Relaxed structures: Nb3S4

In Nb3S4, one Nb atom in 12 was replaced by Zr, Ag or Sn. All runs used one cell of 28 atoms, in which the atoms and the lattice relaxed.

Nb3S4 (P63/m), relaxed in r2SCAN+rVV10:
{"group": "P6_3/m", "cell": {"a": 9.595, "c": 3.381}, "sites": [["Nb", "6h", 0.1125, 0.4854, 0.75], ["S", "2c", "1/3", "2/3", 0.25], ["S", "6h", 0.0576, 0.7128, 0.75]]}

Nb3S4 (P63/m), relaxed in HISS:
{"group": "P6_3/m", "cell": {"a": 9.567, "c": 3.364}, "sites": [["Nb", "6h", 0.1101, 0.6255, 0.25], ["S", "2d", "1/3", "2/3", 0.75], ["S", "6h", 0.0589, 0.3467, 0.25]]}

Zr substituting for Nb in Nb3S4 (P63/m), 1 in 12, relaxed in r2SCAN:
28
Lattice="0 0 6.7852 -4.8983 8.5162 0 -9.6731 0.0715 0" pbc="T T T"
S -3.048 0.597 0.848
Nb -5.491 1.021 0.848
S -7.728 2.514 0.848
Nb -2.924 3.218 0.848
Nb -6.13 4.419 0.848
S -3.752 5.557 0.848
S -9.728 5.66 0.848
Nb -8.982 7.525 2.337
S -4.871 2.901 2.536
S -10.829 3.03 2.543
Nb -8.432 4.193 2.515
Nb -11.666 5.366 2.537
S -6.809 6.079 2.524
S -11.42 8.005 2.502
S -3.21 0.466 4.241
Zr -5.655 1.1 4.241
S -7.827 2.562 4.241
Nb -2.924 3.196 4.241
Nb -6.143 4.429 4.241
S -3.745 5.547 4.241
S -9.677 5.745 4.241
S -4.871 2.901 5.945
S -10.829 3.03 5.938
Nb -11.666 5.366 5.944
Nb -8.432 4.193 5.967
S -6.809 6.079 5.958
S -11.42 8.005 5.98
Nb -8.982 7.525 6.144

Zr substituting for Nb in Nb3S4 (P63/m), 1 in 12, relaxed in PBEsol:
28
Lattice="0 0 6.6937 -4.8262 8.3998 0 -9.5473 0.0609 0" pbc="T T T"
S -3.025 0.568 0.837
Nb -5.448 1.025 0.837
S -7.629 2.475 0.837
Nb -2.905 3.142 0.837
Nb -6.01 4.351 0.837
S -3.706 5.479 0.837
S -9.586 5.595 0.837
Nb -8.868 7.404 2.377
S -4.803 2.854 2.501
S -10.676 2.977 2.506
Nb -8.353 4.143 2.483
Nb -11.477 5.32 2.488
S -6.714 6 2.496
S -11.297 7.881 2.463
S -3.107 0.481 4.184
Zr -5.561 1.067 4.184
S -7.719 2.521 4.184
Nb -2.899 3.114 4.184
Nb -6.022 4.354 4.184
S -3.683 5.463 4.184
S -9.552 5.655 4.184
S -4.803 2.854 5.866
S -10.676 2.977 5.861
Nb -8.353 4.143 5.884
Nb -11.477 5.32 5.879
S -6.714 6 5.871
S -11.297 7.881 5.904
Nb -8.868 7.404 5.99

Zr substituting for Nb in Nb3S4 (P63/m), 1 in 12, relaxed in r2SCAN+rVV10:
28
Lattice="0 0 6.7674 -4.8736 8.4736 0 -9.6256 0.0703 0" pbc="T T T"
S -3.022 0.592 0.846
Nb -5.468 1.019 0.846
S -7.697 2.49 0.846
Nb -2.911 3.197 0.846
Nb -6.095 4.396 0.846
S -3.739 5.54 0.846
S -9.68 5.631 0.846
Nb -8.938 7.488 2.341
S -4.847 2.886 2.53
S -10.768 3.002 2.536
Nb -8.395 4.172 2.509
Nb -11.604 5.343 2.529
S -6.767 6.06 2.518
S -11.38 7.963 2.494
S -3.175 0.468 4.23
Zr -5.626 1.088 4.23
S -7.795 2.538 4.23
Nb -2.91 3.174 4.23
Nb -6.109 4.406 4.23
S -3.73 5.529 4.23
S -9.629 5.718 4.23
S -4.847 2.886 5.929
S -10.768 3.002 5.923
Nb -11.604 5.343 5.93
S -6.767 6.06 5.941
Nb -8.395 4.172 5.95
S -11.38 7.963 5.966
Nb -8.938 7.488 6.118

Zr substituting for Nb in Nb3S4 (P63/m), 1 in 12, relaxed in HSE06:
28
Lattice="0 0 6.7225 -4.8764 8.4747 0 -9.6296 0.0712 0" pbc="T T T"
S -3.037 0.602 0.84
Nb -5.465 1.017 0.84
S -7.689 2.5 0.84
Nb -2.908 3.207 0.84
Nb -6.107 4.395 0.84
S -3.742 5.526 0.84
S -9.688 5.629 0.84
Nb -8.94 7.488 2.304
S -4.848 2.89 2.513
S -10.773 3.019 2.519
Nb -8.389 4.173 2.491
Nb -11.619 5.335 2.516
S -6.782 6.052 2.499
S -11.367 7.956 2.476
S -3.196 0.473 4.202
Zr -5.629 1.094 4.202
S -7.791 2.546 4.202
Nb -2.908 3.185 4.202
Nb -6.12 4.407 4.202
S -3.738 5.516 4.202
S -9.63 5.718 4.202
S -4.848 2.89 5.89
S -10.773 3.019 5.884
Nb -8.389 4.173 5.912
Nb -11.619 5.335 5.887
S -6.782 6.052 5.905
S -11.367 7.956 5.927
Nb -8.94 7.488 6.099

Zr substituting for Nb in Nb3S4 (P63/m), 1 in 12, relaxed in HISS:
28
Lattice="0 0 6.715 -4.8791 8.478 0 -9.6288 0.0747 0" pbc="T T T"
S -3.032 0.612 0.839
Nb -5.454 1.008 0.839
S -7.681 2.502 0.839
Nb -2.897 3.217 0.839
Nb -6.122 4.4 0.839
S -3.744 5.521 0.839
S -9.692 5.631 0.839
Nb -8.937 7.502 2.281
S -4.85 2.892 2.511
S -10.77 3.029 2.518
Nb -8.379 4.172 2.486
Nb -11.629 5.328 2.52
S -6.79 6.054 2.493
S -11.359 7.96 2.476
S -3.218 0.478 4.197
Zr -5.644 1.098 4.197
S -7.788 2.548 4.197
Nb -2.901 3.198 4.197
Nb -6.135 4.415 4.197
S -3.747 5.513 4.197
S -9.628 5.722 4.197
S -4.85 2.892 5.883
S -10.77 3.029 5.876
Nb -8.379 4.172 5.907
Nb -11.629 5.328 5.874
S -6.79 6.054 5.901
S -11.359 7.96 5.918
Nb -8.937 7.502 6.113

Ag substituting for Nb in Nb3S4 (P63/m), 1 in 12, relaxed in r2SCAN:
28
Lattice="0 0 6.8788 -4.8248 8.4846 0 -9.5896 0.0346 0" pbc="T T T"
S -3.055 0.561 0.86
Nb -5.48 0.962 0.86
S -7.651 2.528 0.86
Nb -2.883 3.23 0.86
Nb -6.006 4.393 0.86
S -9.582 5.632 0.86
S -3.656 5.567 0.86
Nb -8.902 7.499 2.444
S -11.312 7.919 2.438
Nb -8.349 4.189 2.549
S -4.801 2.874 2.559
S -10.727 2.971 2.579
Nb -11.509 5.328 2.582
S -6.693 6.045 2.552
S -3.175 0.432 4.299
Ag -5.827 0.837 4.299
S -7.733 2.614 4.299
Nb -2.882 3.192 4.299
Nb -6.043 4.424 4.299
S -3.666 5.532 4.299
S -9.575 5.715 4.299
S -4.801 2.874 6.04
S -10.727 2.971 6.02
Nb -8.349 4.189 6.05
Nb -11.509 5.328 6.017
S -6.693 6.045 6.046
Nb -8.902 7.499 6.154
S -11.312 7.919 6.161

Ag substituting for Nb in Nb3S4 (P63/m), 1 in 12, relaxed in PBEsol:
28
Lattice="0 0 6.7682 -4.766 8.3731 0 -9.4904 0.024 0" pbc="T T T"
S -3.022 0.548 0.846
Nb -5.433 1.002 0.846
S -7.566 2.481 0.846
Nb -2.868 3.155 0.846
Nb -5.911 4.323 0.846
S -3.626 5.481 0.846
S -9.484 5.564 0.846
Nb -8.808 7.381 2.427
S -11.229 7.806 2.371
S -4.752 2.819 2.535
S -10.593 2.926 2.535
Nb -8.276 4.135 2.508
Nb -11.355 5.284 2.534
S -6.625 5.976 2.512
S -3.141 0.467 4.23
Ag -5.753 0.747 4.23
S -7.618 2.555 4.23
Nb -2.858 3.129 4.23
Nb -5.944 4.361 4.23
S -3.625 5.457 4.23
S -9.464 5.635 4.23
S -4.752 2.819 5.925
S -10.593 2.926 5.925
Nb -11.355 5.284 5.926
S -6.625 5.976 5.948
Nb -8.276 4.135 5.952
Nb -8.808 7.381 6.033
S -11.229 7.806 6.089

Ag substituting for Nb in Nb3S4 (P63/m), 1 in 12, relaxed in r2SCAN+rVV10:
28
Lattice="0 0 6.8584 -4.8008 8.4305 0 -9.5467 0.0317 0" pbc="T T T"
S -3.029 0.556 0.857
Nb -5.458 0.965 0.857
S -7.624 2.495 0.857
Nb -2.87 3.205 0.857
Nb -5.978 4.364 0.857
S -3.645 5.543 0.857
S -9.541 5.595 0.857
Nb -8.864 7.45 2.442
S -11.279 7.874 2.432
Nb -8.313 4.158 2.544
S -6.659 6.02 2.546
S -10.67 2.937 2.571
S -4.78 2.852 2.554
Nb -11.455 5.296 2.577
S -3.134 0.433 4.286
Ag -5.766 0.823 4.286
S -7.703 2.574 4.286
Nb -2.87 3.166 4.286
Nb -6.016 4.393 4.286
S -3.657 5.508 4.286
S -9.531 5.678 4.286
S -10.67 2.937 6.002
S -4.78 2.852 6.019
Nb -8.313 4.158 6.029
Nb -11.455 5.296 5.996
S -6.659 6.02 6.027
Nb -8.864 7.45 6.131
S -11.279 7.874 6.141

Ag substituting for Nb in Nb3S4 (P63/m), 1 in 12, relaxed in HSE06:
28
Lattice="0 0 6.8289 -4.7817 8.4525 0 -9.5156 0.0278 0" pbc="T T T"
S -3.031 0.565 0.854
Nb -5.438 0.951 0.854
S -7.589 2.519 0.854
Nb -2.866 3.222 0.854
Nb -5.961 4.381 0.854
S -3.625 5.546 0.854
S -9.503 5.596 0.854
Nb -8.833 7.475 2.42
S -11.226 7.872 2.41
S -4.766 2.868 2.54
Nb -8.279 4.171 2.542
S -6.644 6.032 2.533
S -10.639 2.954 2.561
Nb -11.417 5.291 2.565
S -3.136 0.431 4.268
Ag -5.748 0.8 4.268
S -7.659 2.593 4.268
Nb -2.86 3.183 4.268
Nb -6.001 4.411 4.268
S -3.639 5.51 4.268
S -9.498 5.691 4.268
S -4.766 2.868 5.996
S -10.639 2.954 5.976
Nb -8.279 4.171 5.994
Nb -11.417 5.291 5.971
S -6.644 6.032 6.003
Nb -8.833 7.475 6.116
S -11.226 7.872 6.126

Ag substituting for Nb in Nb3S4 (P63/m), 1 in 12, relaxed in HISS:
28
Lattice="0 0 6.8156 -4.7871 8.4828 0 -9.5063 0.0394 0" pbc="T T T"
S -3.029 0.596 0.852
Nb -5.434 0.933 0.852
S -7.58 2.532 0.852
Nb -2.866 3.252 0.852
Nb -5.978 4.411 0.852
S -9.499 5.608 0.852
S -3.626 5.568 0.852
Nb -8.823 7.527 2.39
S -11.203 7.895 2.416
S -4.766 2.893 2.525
Nb -8.26 4.177 2.547
S -6.654 6.06 2.53
S -10.637 2.982 2.557
Nb -11.422 5.306 2.566
S -3.147 0.438 4.26
Ag -5.745 0.827 4.26
S -7.653 2.597 4.26
Nb -2.865 3.202 4.26
Nb -6.016 4.429 4.26
S -3.649 5.523 4.26
S -9.49 5.714 4.26
S -4.766 2.893 5.994
S -10.637 2.982 5.962
Nb -8.26 4.177 5.972
Nb -11.422 5.306 5.954
S -6.654 6.06 5.989
Nb -8.823 7.527 6.13
S -11.203 7.895 6.104

Sn substituting for Nb in Nb3S4 (P63/m), 1 in 12, relaxed in r2SCAN:
28
Lattice="0 0 6.9048 -4.984 8.7081 0 -9.6174 0.201 0" pbc="T T T"
S -2.964 0.64 0.863
Nb -5.376 1.066 0.863
S -7.736 2.704 0.863
Nb -2.959 3.312 0.863
Nb -6.105 4.569 0.863
S -3.729 5.659 0.863
S -9.718 5.866 0.863
Nb -8.957 7.728 2.347
S -11.372 8.199 2.436
Nb -8.441 4.419 2.514
S -4.899 2.983 2.579
S -10.842 3.229 2.588
Nb -11.631 5.575 2.609
S -6.773 6.26 2.557
S -3.439 0.537 4.315
Sn -6.033 1.115 4.315
S -7.97 2.888 4.315
Nb -2.968 3.311 4.315
Nb -6.18 4.627 4.315
S -3.761 5.655 4.315
S -9.653 5.987 4.315
S -10.842 3.229 6.043
Nb -11.631 5.575 6.022
S -4.899 2.983 6.052
Nb -8.441 4.419 6.117
S -6.773 6.26 6.074
S -11.372 8.199 6.195
Nb -8.957 7.728 6.284

Sn substituting for Nb in Nb3S4 (P63/m), 1 in 12, relaxed in PBEsol:
28
Lattice="0 0 6.8337 -4.9041 8.5787 0 -9.4806 0.188 0" pbc="T T T"
S -2.941 0.632 0.854
Nb -5.342 1.115 0.854
S -7.618 2.653 0.854
Nb -2.933 3.236 0.854
Nb -5.966 4.481 0.854
S -3.669 5.579 0.854
S -9.573 5.78 0.854
Nb -8.819 7.589 2.35
S -11.228 8.059 2.379
Nb -8.346 4.363 2.487
S -6.655 6.161 2.531
S -4.829 2.936 2.57
S -10.675 3.161 2.556
Nb -11.426 5.514 2.568
S -3.373 0.543 4.271
Sn -5.979 1.067 4.271
S -7.881 2.841 4.271
Nb -2.93 3.235 4.271
Nb -6.044 4.533 4.271
S -3.687 5.574 4.271
S -9.496 5.901 4.271
S -4.829 2.936 5.972
S -10.675 3.161 5.986
Nb -11.426 5.514 5.974
S -6.655 6.161 6.011
Nb -8.346 4.363 6.055
Nb -8.819 7.589 6.192
S -11.228 8.059 6.163

Sn substituting for Nb in Nb3S4 (P63/m), 1 in 12, relaxed in r2SCAN+rVV10:
28
Lattice="0 0 6.8888 -4.9543 8.6445 0 -9.5716 0.1929 0" pbc="T T T"
S -2.94 0.635 0.861
Nb -5.358 1.072 0.861
S -7.697 2.659 0.861
Nb -2.942 3.284 0.861
Nb -6.067 4.53 0.861
S -3.713 5.633 0.861
S -9.67 5.817 0.861
Nb -8.909 7.669 2.344
S -11.331 8.143 2.43
Nb -8.399 4.378 2.509
S -4.873 2.959 2.579
S -10.779 3.184 2.581
Nb -11.57 5.533 2.602
S -6.73 6.223 2.552
S -3.41 0.539 4.305
Sn -6.003 1.101 4.305
S -7.942 2.841 4.305
Nb -2.948 3.28 4.305
Nb -6.144 4.585 4.305
S -3.744 5.627 4.305
S -9.601 5.941 4.305
S -4.873 2.959 6.032
S -10.779 3.184 6.03
Nb -11.57 5.533 6.009
Nb -8.399 4.378 6.102
S -6.73 6.223 6.059
S -11.331 8.143 6.181
Nb -8.909 7.669 6.267

Sn substituting for Nb in Nb3S4 (P63/m), 1 in 12, relaxed in HSE06:
28
Lattice="0 0 6.8431 -4.9632 8.6648 0 -9.5736 0.2021 0" pbc="T T T"
S -2.955 0.643 0.855
Nb -5.352 1.056 0.855
S -7.689 2.69 0.855
Nb -2.942 3.306 0.855
Nb -6.082 4.553 0.855
S -3.719 5.636 0.855
S -9.677 5.836 0.855
Nb -8.924 7.695 2.325
S -11.325 8.152 2.41
Nb -8.394 4.396 2.494
S -6.75 6.236 2.533
S -4.87 2.97 2.558
S -10.784 3.216 2.563
Nb -11.583 5.544 2.586
S -3.43 0.548 4.277
Sn -6.003 1.107 4.277
S -7.932 2.867 4.277
Nb -2.949 3.296 4.277
Nb -6.161 4.604 4.277
S -3.755 5.621 4.277
S -9.609 5.956 4.277
S -4.87 2.97 5.995
S -10.784 3.216 5.991
Nb -11.583 5.544 5.967
S -6.75 6.236 6.021
Nb -8.394 4.396 6.06
S -11.325 8.152 6.144
Nb -8.924 7.695 6.229

Sn substituting for Nb in Nb3S4 (P63/m), 1 in 12, relaxed in HISS:
28
Lattice="0 0 6.8237 -4.9634 8.6531 0 -9.5871 0.1942 0" pbc="T T T"
S -2.961 0.649 0.853
Nb -5.354 1.043 0.853
S -7.683 2.671 0.853
Nb -2.925 3.313 0.853
Nb -6.106 4.548 0.853
S -3.726 5.627 0.853
S -9.692 5.821 0.853
Nb -8.934 7.695 2.303
S -11.33 8.145 2.416
Nb -8.386 4.37 2.489
S -6.774 6.228 2.523
S -4.868 2.962 2.551
S -10.787 3.209 2.558
Nb -11.611 5.517 2.587
S -3.45 0.553 4.265
Sn -5.995 1.103 4.265
S -7.916 2.844 4.265
Nb -2.942 3.294 4.265
Nb -6.185 4.601 4.265
S -3.77 5.604 4.265
S -9.623 5.937 4.265
Nb -11.611 5.517 5.943
S -4.868 2.962 5.978
S -10.787 3.209 5.972
Nb -8.386 4.37 6.04
S -6.774 6.228 6.007
S -11.33 8.145 6.114
Nb -8.934 7.695 6.227
